Relaxed structures: La2Hf2O7

In La2Hf2O7, one O atom in 28 (next to 4 La) was replaced by N or Cl. All runs used one cell of 44 atoms, in which the atoms and the lattice relaxed.

N substituting for O (next to 4 La) in La2Hf2O7 (Fd-3m), 1 in 28, spin-polarized, relaxed in PBE (Quantum ESPRESSO):
{"group": "P-4m2", "cell": {"a": 7.667, "c": 10.845}, "sites": [["Hf", "4j", 0, 0.2503, 0.6247], ["Hf", "4k", 0.2498, 0.5, 0.875], ["La", "4j", 0, 0.2504, 0.1261], ["La", "4k", 0.2508, 0.5, 0.3751], ["N", "1a", 0, 0, 0], ["O", "1c", 0.5, 0.5, 0.5], ["O", "2e", 0, 0, 0.2973], ["O", "2f", 0.5, 0.5, 0.2061], ["O", "2g", 0, 0.5, 0.2495], ["O", "2g", 0, 0.5, 0.5438], ["O", "2g", 0, 0.5, 0.9545], ["O", "4h", 0.2958, 0.2958, 0], ["O", "4i", 0.206, 0.206, 0.5], ["O", "8l", 0.2053, 0.2949, 0.7496]]}
